Relaxed structures: PdGa3

Films of PdGa3 with (100) faces were cut to different thicknesses. Each has the bulk's composition, and bare surfaces. The in-plane lattice was held at the bulk's, and all atoms relaxed.

PdGa3 (Cmcm), relaxed in r2SCAN:
{"group": "Cmcm", "cell": {"a": 3.51, "b": 8.991, "c": 8.368}, "sites": [["Ga", "4c", 0, 0.0638, 0.25], ["Ga", "8f", 0, 0.3637, 0.0358], ["Pd", "4c", 0, 0.2195, 0.75]]}

PdGa3 (Cmcm), relaxed in PBEsol:
{"group": "Cmcm", "cell": {"a": 3.394, "b": 9.09, "c": 8.4}, "sites": [["Ga", "4c", 0, 0.0569, 0.25], ["Ga", "8f", 0, 0.3649, 0.0356], ["Pd", "4c", 0, 0.225, 0.75]]}

The (100) surface of PdGa3 (Cmcm), 5.1 Å film, relaxed in r2SCAN:
24
Lattice="8.9957 0 0 0 8.3742 0 0 0 16.3942" pbc="T T F"
Ga 4.07 2.094 6.519
Ga 4.926 6.281 6.519
Ga 1.235 0.164 6.589
Ga 1.235 4.023 6.589
Ga 7.76 4.351 6.589
Ga 7.76 8.21 6.589
Pd 6.542 2.094 6.704
Pd 2.453 6.281 6.704
Ga 5.686 0.236 8.197
Pd 2.089 2.094 8.197
Ga 8.623 2.094 8.197
Ga 5.686 3.951 8.197
Ga 3.31 4.424 8.197
Ga 0.373 6.281 8.197
Pd 6.907 6.281 8.197
Ga 3.31 8.138 8.197
Pd 6.542 2.094 9.69
Pd 2.453 6.281 9.69
Ga 1.235 0.164 9.806
Ga 1.235 4.023 9.806
Ga 7.76 4.351 9.806
Ga 7.76 8.21 9.806
Ga 4.07 2.094 9.875
Ga 4.926 6.281 9.875

The (100) surface of PdGa3 (Cmcm), 5.1 Å film, relaxed in PBEsol:
24
Lattice="9.0901 0 0 0 8.3997 0 0 0 16.3942" pbc="T T F"
Ga 1.246 0.155 6.608
Ga 4.164 2.1 6.558
Ga 1.246 4.045 6.608
Ga 7.844 4.355 6.608
Ga 4.926 6.3 6.558
Ga 7.844 8.245 6.608
Pd 6.636 2.1 6.738
Pd 2.454 6.3 6.738
Ga 5.741 0.233 8.197
Pd 2.136 2.1 8.197
Ga 8.746 2.1 8.197
Ga 5.741 3.967 8.197
Ga 3.349 4.433 8.197
Ga 0.344 6.3 8.197
Pd 6.954 6.3 8.197
Ga 3.349 8.166 8.197
Pd 6.636 2.1 9.657
Pd 2.454 6.3 9.657
Ga 1.246 0.155 9.786
Ga 4.164 2.1 9.836
Ga 1.246 4.045 9.786
Ga 7.844 4.355 9.786
Ga 4.926 6.3 9.836
Ga 7.844 8.245 9.786

The (100) surface of PdGa3 (Cmcm), 6.8 Å film, relaxed in r2SCAN:
32
Lattice="8.9957 0 0 0 8.3742 0 0 0 18.0913" pbc="T T F"
Ga 1.285 0.13 6.492
Ga 4.056 2.094 6.542
Ga 1.285 4.057 6.492
Ga 7.71 4.317 6.492
Ga 4.939 6.281 6.542
Ga 7.71 8.244 6.492
Pd 6.502 2.094 6.724
Pd 2.494 6.281 6.724
Pd 2.047 2.094 8.081
Pd 6.948 6.281 8.081
Ga 8.545 2.094 8.198
Ga 0.45 6.281 8.198
Ga 5.697 0.267 8.272
Ga 5.697 3.92 8.272
Ga 3.299 4.454 8.272
Ga 3.299 8.107 8.272
Ga 1.199 0.267 9.82
Ga 1.199 3.92 9.82
Ga 7.797 4.454 9.82
Ga 7.797 8.107 9.82
Ga 4.048 2.094 9.893
Ga 4.948 6.281 9.893
Pd 6.545 2.094 10.01
Pd 2.451 6.281 10.01
Pd 2.004 2.094 11.367
Pd 6.991 6.281 11.367
Ga 8.554 2.094 11.55
Ga 0.442 6.281 11.55
Ga 5.783 0.13 11.599
Ga 5.783 4.057 11.599
Ga 3.213 4.317 11.599
Ga 3.213 8.244 11.599

The (100) surface of PdGa3 (Cmcm), 6.8 Å film, relaxed in PBEsol:
32
Lattice="9.0901 0 0 0 8.3997 0 0 0 18.0913" pbc="T T F"
Ga 1.3 0.136 6.538
Ga 1.3 4.064 6.538
Ga 7.79 4.336 6.538
Ga 7.79 8.263 6.538
Ga 4.147 2.1 6.605
Ga 4.943 6.3 6.605
Pd 6.6 2.1 6.791
Pd 2.49 6.3 6.791
Pd 2.105 2.1 8.112
Pd 6.985 6.3 8.112
Ga 8.681 2.1 8.2
Ga 0.409 6.3 8.2
Ga 5.749 0.26 8.295
Ga 5.749 3.94 8.295
Ga 3.341 4.459 8.295
Ga 3.341 8.14 8.295
Ga 1.204 0.26 9.796
Ga 1.204 3.94 9.796
Ga 7.886 4.459 9.796
Ga 7.886 8.14 9.796
Ga 4.136 2.1 9.892
Ga 4.954 6.3 9.892
Pd 6.65 2.1 9.979
Pd 2.44 6.3 9.979
Pd 2.055 2.1 11.3
Pd 7.035 6.3 11.3
Ga 8.693 2.1 11.486
Ga 0.398 6.3 11.486
Ga 5.846 0.136 11.553
Ga 5.846 4.064 11.553
Ga 3.245 4.336 11.553
Ga 3.245 8.263 11.553

The (100) surface of PdGa3 (Cmcm), 8.5 Å film, relaxed in r2SCAN:
40
Lattice="8.9957 0 0 0 8.3742 0 0 0 19.7883" pbc="T T F"
Ga 1.301 0.112 6.394
Ga 1.301 4.075 6.394
Ga 7.694 4.299 6.394
Ga 7.694 8.262 6.394
Ga 4.047 2.094 6.478
Ga 4.949 6.281 6.478
Pd 6.479 2.094 6.743
Pd 2.517 6.281 6.743
Pd 1.977 2.094 7.947
Pd 7.019 6.281 7.947
Ga 8.527 2.094 8.173
Ga 0.468 6.281 8.173
Ga 5.721 0.223 8.256
Ga 5.721 3.964 8.256
Ga 3.275 4.411 8.256
Ga 3.275 8.151 8.256
Ga 1.214 0.406 9.894
Ga 3.934 2.094 9.894
Pd 6.583 2.094 9.894
Ga 1.214 3.781 9.894
Ga 7.782 4.593 9.894
Pd 2.413 6.281 9.894
Ga 5.061 6.281 9.894
Ga 7.782 7.969 9.894
Ga 5.721 0.223 11.532
Ga 5.721 3.964 11.532
Ga 3.275 4.411 11.532
Ga 3.275 8.151 11.532
Ga 8.527 2.094 11.615
Ga 0.468 6.281 11.615
Pd 1.977 2.094 11.841
Pd 7.019 6.281 11.841
Pd 6.479 2.094 13.045
Pd 2.517 6.281 13.045
Ga 4.047 2.094 13.31
Ga 4.949 6.281 13.31
Ga 1.301 0.112 13.395
Ga 1.301 4.075 13.395
Ga 7.694 4.299 13.395
Ga 7.694 8.262 13.395

The (100) surface of PdGa3 (Cmcm), 8.5 Å film, relaxed in PBEsol:
40
Lattice="9.0901 0 0 0 8.3997 0 0 0 19.7883" pbc="T T F"
Ga 1.307 0.115 6.494
Ga 1.307 4.084 6.494
Ga 7.783 4.315 6.494
Ga 7.783 8.284 6.494
Ga 4.121 2.1 6.6
Ga 4.969 6.3 6.6
Pd 6.567 2.1 6.812
Pd 2.523 6.3 6.812
Pd 2.028 2.1 8.026
Pd 7.062 6.3 8.026
Ga 8.651 2.1 8.19
Ga 0.439 6.3 8.19
Ga 5.768 0.232 8.288
Ga 5.768 3.968 8.288
Ga 3.322 4.432 8.288
Ga 3.322 8.168 8.288
Ga 1.222 0.379 9.894
Ga 4.022 2.1 9.894
Pd 6.681 2.1 9.894
Ga 1.222 3.821 9.894
Ga 7.868 4.579 9.894
Pd 2.409 6.3 9.894
Ga 5.069 6.3 9.894
Ga 7.868 8.021 9.894
Ga 5.768 0.232 11.5
Ga 5.768 3.968 11.5
Ga 3.322 4.432 11.5
Ga 3.322 8.168 11.5
Ga 8.651 2.1 11.599
Ga 0.439 6.3 11.599
Pd 2.028 2.1 11.762
Pd 7.062 6.3 11.762
Pd 6.567 2.1 12.976
Pd 2.523 6.3 12.976
Ga 4.121 2.1 13.188
Ga 4.969 6.3 13.188
Ga 1.307 0.115 13.294
Ga 1.307 4.084 13.294
Ga 7.783 4.315 13.294
Ga 7.783 8.284 13.294
